Tm2Cr15Co2 (R-3m)

The starting structure is that of Nd2Fe15Co2 (R-3m), with Nd replaced by Tm, and Fe replaced by Cr.

VASP relaxed the atoms and the lattice in PBE, with PBE PAW potentials (Cr_pv, Co, Tm_3), a 520 eV cutoff, Gaussian smearing of 0.1 eV and 4×4×4 k-points along the computed cell's own vectors. The spins are collinear and spin–orbit coupling is left out, so no moment has an orbital part. An atom's moment is the part within a sphere round it, so the atoms' moments needn't add up to the cell's. In a test, such moments on V to Ni lay typically 0.2 to 0.4 μB from measured ordered moments. In a test, a search of spin orders like the one below ended with antiparallel spins for three in four known antiferromagnets, and with parallel ones for seven in eight ferromagnets.

Computing times, on virtual CPUs of a shared Intel Xeon server
Method | k-points | Work | Runs | Total CPU time
PBE (VASP) | 4×4×4 | 1 cell of 19 atoms, relaxed | 10 | 4.9 h
A total includes any relaxation, mostly from another method's geometry, and further runs for band edges, spin states, other properties or references, whose cells and meshes can differ.

The 4f electrons of Tm are frozen in the core, as in Tm³⁺, so no computed moment includes theirs. By Hund's rules the free ion has 7 μB, from spin and orbit together, and a crystal's field can lower that. The PBE formation energy is against the pure elements, each relaxed by the same method, and has no fitted corrections. In a test on known compounds, such values lay typically 0.05 eV per atom from measured enthalpies, and over 0.18 in one case of ten.

Property | Method and value
Net spin moment of the 19-atom cell, without the 4f electrons of Tm | PBE gives 1.70 μB
Formation energy | PBE gives 0.230 eV/atom
Volume | PBE gives 13.27 Å³ per atom

In PBE the state given has parallel spins, and no gap or one of under 0.1 eV. Its spins started with sizes of 3 μB on Cr and 2.5 μB on Co. The crystal was first relaxed from a start with parallel spins, and one other pattern of signs was then tried at that geometry. The first state is the one given. The other had no atom with a moment of 0.1 μB or more, with a net moment of 0.00 μB for this cell, and lay 7 meV per atom of Co above it. So small a difference leaves the true order open. The relaxation kept the symmetry of the atoms and their starting spins. Any distortions of under 0.02 Å were then averaged out.

As the formation energy is positive, the crystal is unstable against its elements in this method.

The crystal is trigonal (R-3m). Its 19-atom cell in JSON:
{"lattice_angstrom": [[4.2222, 2.4377, 4.0832], [-4.2222, 2.4377, 4.0832], [0.0, -4.8753, 4.0832]], "species": ["Cr", "Cr", "Cr", "Cr", "Cr", "Cr", "Cr", "Cr", "Cr", "Cr", "Cr", "Cr", "Cr", "Cr", "Cr", "Co", "Co", "Tm", "Tm"], "fractional": [[0.0, 0.0, 0.5], [0.0, 0.5, 0.0], [0.5, 0.0, 0.0], [0.3139, 0.6861, 0.0], [0.6861, 0.0, 0.3139], [0.0, 0.3139, 0.6861], [0.3139, 0.0, 0.6861], [0.0, 0.6861, 0.3139], [0.6861, 0.3139, 0.0], [0.3365, 0.3365, 0.8476], [0.3365, 0.8476, 0.3365], [0.8476, 0.3365, 0.3365], [0.6635, 0.6635, 0.1524], [0.6635, 0.1524, 0.6635], [0.1524, 0.6635, 0.6635], [0.9073, 0.9073, 0.9073], [0.0927, 0.0927, 0.0927], [0.6541, 0.6541, 0.6541], [0.3459, 0.3459, 0.3459]]}

Spin moments in μB, without the 4f electrons of Tm, in the same order of atoms:
PBE: 0.08 0.08 0.08 0.10 0.10 0.10 0.10 0.10 0.10 −0.11 −0.11 −0.11 −0.11 −0.11 −0.11 0.80 0.80 0.00 0.00